Relaxed structures: Ga2NAs

Shear strain was applied to Ga2NAs between [001] and [110]. The strain is the decrease of the right angle between them, in hundredths of a radian. Indices refer to the conventional cell of the ordered crystal (P-4m2). Only the atoms relaxed in the strained cells.

Ga2NAs (P-4m2), +0.75% shear strain between [001] and [110], relaxed in PBE (VASP):
{"group": "C2", "cell": {"a": 5.157, "b": 5.157, "c": 5.152, "beta": 90.43}, "sites": [["As", "2a", 0, 0.5015, 0], ["Ga", "4c", 0.2492, 0.2494, 0.3018], ["N", "2b", 0, 0.9997, 0.5]]}

Ga2NAs (P-4m2), +1.5% shear strain between [001] and [110], relaxed in PBE (VASP):
{"group": "C2", "cell": {"a": 5.157, "b": 5.157, "c": 5.152, "beta": 90.86}, "sites": [["As", "2a", 0, 0.5029, 0], ["Ga", "4c", 0.2485, 0.2489, 0.3018], ["N", "2b", 0, 0.9993, 0.5]]}

Ga2NAs (P-4m2), +2.25% shear strain between [001] and [110], relaxed in PBE (VASP):
{"group": "C2", "cell": {"a": 5.157, "b": 5.157, "c": 5.152, "beta": 91.29}, "sites": [["As", "2a", 0, 0.5044, 0], ["Ga", "4c", 0.2477, 0.2483, 0.3018], ["N", "2b", 0, 0.999, 0.5]]}
